Relaxed structures: In8NAs4Sb3

In In8NAs4Sb3, every In atom was replaced by Al or Ga. Each began in the structure of In8NAs4Sb3, and the atoms and the lattice relaxed within its symmetry.

In8NAs4Sb3 (R3m), unstable to distortion according to a learned potential, relaxed in PBEsol (VASP):
{"group": "R3m", "cell": {"a": 4.323, "c": 85.576}, "sites": [["As", "3a", 0, 0, 0.125], ["As", "3a", 0, 0, 0.2531], ["As", "3a", 0, 0, 0.7507], ["As", "3a", 0, 0, 0.8788], ["In", "3a", 0, 0, 0.0942], ["In", "3a", 0, 0, 0.2225], ["In", "3a", 0, 0, 0.3406], ["In", "3a", 0, 0, 0.4686], ["In", "3a", 0, 0, 0.597], ["In", "3a", 0, 0, 0.72], ["In", "3a", 0, 0, 0.8483], ["In", "3a", 0, 0, 0.9604], ["N", "3a", 0, 0, 0.6222], ["Sb", "3a", 0, 0, 0.3733], ["Sb", "3a", 0, 0, 0.5015], ["Sb", "3a", 0, 0, 0.9938]]}

Al8NAs4Sb3 (R3m), unstable to distortion according to a learned potential, relaxed in PBEsol (VASP):
{"group": "R3m", "cell": {"a": 4.042, "c": 79.91}, "sites": [["Al", "3a", 0, 0, 0.0943], ["Al", "3a", 0, 0, 0.223], ["Al", "3a", 0, 0, 0.3399], ["Al", "3a", 0, 0, 0.4685], ["Al", "3a", 0, 0, 0.5979], ["Al", "3a", 0, 0, 0.7201], ["Al", "3a", 0, 0, 0.8489], ["Al", "3a", 0, 0, 0.9595], ["As", "3a", 0, 0, 0.125], ["As", "3a", 0, 0, 0.2537], ["As", "3a", 0, 0, 0.7508], ["As", "3a", 0, 0, 0.8795], ["N", "3a", 0, 0, 0.6213], ["Sb", "3a", 0, 0, 0.373], ["Sb", "3a", 0, 0, 0.5017], ["Sb", "3a", 0, 0, 0.9929]]}

Ga8NAs4Sb3 (R3m), unstable to distortion according to a learned potential, relaxed in PBEsol (VASP):
{"group": "R3m", "cell": {"a": 4.041, "c": 79.517}, "sites": [["As", "3a", 0, 0, 0.121], ["As", "3a", 0, 0, 0.2493], ["As", "3a", 0, 0, 0.7468], ["As", "3a", 0, 0, 0.8749], ["Ga", "3a", 0, 0, 0.0399], ["Ga", "3a", 0, 0, 0.1515], ["Ga", "3a", 0, 0, 0.28], ["Ga", "3a", 0, 0, 0.4028], ["Ga", "3a", 0, 0, 0.5314], ["Ga", "3a", 0, 0, 0.6596], ["Ga", "3a", 0, 0, 0.7774], ["Ga", "3a", 0, 0, 0.9058], ["N", "3a", 0, 0, 0.3785], ["Sb", "3a", 0, 0, 0.0061], ["Sb", "3a", 0, 0, 0.4983], ["Sb", "3a", 0, 0, 0.6266]]}

Ga8NAs4Sb3 (R3m), held on the lattice of In8NAs4Sb3, relaxed in r2SCAN (VASP):
{"group": "R3m", "cell": {"a": 4.346, "c": 85.802}, "sites": [["As", "3a", 0, 0, 0.1215], ["As", "3a", 0, 0, 0.2491], ["As", "3a", 0, 0, 0.7476], ["As", "3a", 0, 0, 0.8749], ["Ga", "3a", 0, 0, 0.0403], ["Ga", "3a", 0, 0, 0.1516], ["Ga", "3a", 0, 0, 0.2796], ["Ga", "3a", 0, 0, 0.4035], ["Ga", "3a", 0, 0, 0.5314], ["Ga", "3a", 0, 0, 0.6591], ["Ga", "3a", 0, 0, 0.7776], ["Ga", "3a", 0, 0, 0.9056], ["N", "3a", 0, 0, 0.3807], ["Sb", "3a", 0, 0, 0.0046], ["Sb", "3a", 0, 0, 0.4976], ["Sb", "3a", 0, 0, 0.6253]]}

Ga8NAs4Sb3 (R3m), held on the lattice of In8NAs4Sb3, relaxed in PBEsol (VASP):
{"group": "R3m", "cell": {"a": 4.323, "c": 85.573}, "sites": [["As", "3a", 0, 0, 0.1253], ["As", "3a", 0, 0, 0.2523], ["As", "3a", 0, 0, 0.7511], ["As", "3a", 0, 0, 0.8785], ["Ga", "3a", 0, 0, 0.0946], ["Ga", "3a", 0, 0, 0.2223], ["Ga", "3a", 0, 0, 0.3411], ["Ga", "3a", 0, 0, 0.4687], ["Ga", "3a", 0, 0, 0.5964], ["Ga", "3a", 0, 0, 0.7206], ["Ga", "3a", 0, 0, 0.8484], ["Ga", "3a", 0, 0, 0.9593], ["N", "3a", 0, 0, 0.6193], ["Sb", "3a", 0, 0, 0.3747], ["Sb", "3a", 0, 0, 0.5022], ["Sb", "3a", 0, 0, 0.9953]]}
